Relaxed structures: TaWN2

Films of TaWN2 with (11-20) faces were cut to different thicknesses. Each has the bulk's composition, and bare surfaces. The in-plane lattice was held at the bulk's, and all atoms relaxed.

The (11-20) surface of TaWN2 (P-6m2), 4.3 Å film, relaxed in r2SCAN (VASP):
12
Lattice="5.767 0 0 0 5.0284 0 0 0 15.8858" pbc="T T F"
Ta 2.884 2.608 6.556
N 1.439 4.126 6.59
N 4.328 4.126 6.59
W 0 2.646 6.739
W 0 0.055 7.943
N 1.557 1.594 7.943
N 4.21 1.594 7.943
Ta 2.884 4.945 7.943
W 0 2.646 9.146
Ta 2.884 2.608 9.329
N 1.439 4.126 9.296
N 4.328 4.126 9.296

The (11-20) surface of TaWN2 (P-6m2), 5.8 Å film, relaxed in r2SCAN (VASP):
16
Lattice="5.767 0 0 0 5.0284 0 0 0 17.3287" pbc="T T F"
Ta 2.884 2.607 6.554
N 1.413 4.091 6.606
N 4.354 4.091 6.606
W 0 2.629 6.691
W 0 0.032 7.859
N 1.439 1.662 7.922
N 4.328 1.662 7.922
Ta 2.884 5.015 7.882
Ta 2.884 2.501 9.447
N 1.439 4.177 9.406
N 4.328 4.177 9.406
W 0 2.547 9.47
W 0 0.115 10.637
N 1.413 1.576 10.723
N 4.354 1.576 10.723
Ta 2.884 0.093 10.774

The (11-20) surface of TaWN2 (P-6m2), 7.2 Å film, relaxed in r2SCAN (VASP):
20
Lattice="5.767 0 0 0 5.0284 0 0 0 18.7716" pbc="T T F"
Ta 2.884 2.604 6.533
N 1.405 4.099 6.609
N 4.362 4.099 6.609
W 0 2.636 6.653
W 0 0.026 7.899
N 1.413 1.657 7.938
N 4.354 1.657 7.938
Ta 2.884 5.013 7.869
W 0 2.493 9.386
Ta 2.884 2.506 9.386
N 1.407 4.203 9.386
N 4.36 4.203 9.386
N 1.413 1.657 10.834
N 4.354 1.657 10.834
W 0 0.026 10.873
Ta 2.884 5.013 10.903
W 0 2.636 12.118
Ta 2.884 2.604 12.239
N 1.405 4.099 12.162
N 4.362 4.099 12.162

The (11-20) surface of TaWN2 (P-6m2), 8.7 Å film, relaxed in r2SCAN (VASP):
24
Lattice="5.767 0 0 0 5.0284 0 0 0 20.2145" pbc="T T F"
Ta 2.884 2.602 6.523
N 1.405 4.094 6.6
N 4.362 4.094 6.6
W 0 2.63 6.663
Ta 2.884 5.022 7.849
W 0 0.03 7.878
N 1.411 1.662 7.946
N 4.356 1.662 7.946
W 0 2.509 9.423
Ta 2.884 2.507 9.383
N 1.408 4.193 9.386
N 4.359 4.193 9.386
N 1.408 1.679 10.829
N 4.359 1.679 10.829
W 0 5.023 10.792
Ta 2.884 5.021 10.831
W 0 2.545 12.336
N 1.411 4.177 12.268
N 4.356 4.177 12.268
Ta 2.884 2.508 12.366
W 0 0.115 13.551
N 1.405 1.58 13.614
N 4.362 1.58 13.614
Ta 2.884 0.088 13.692
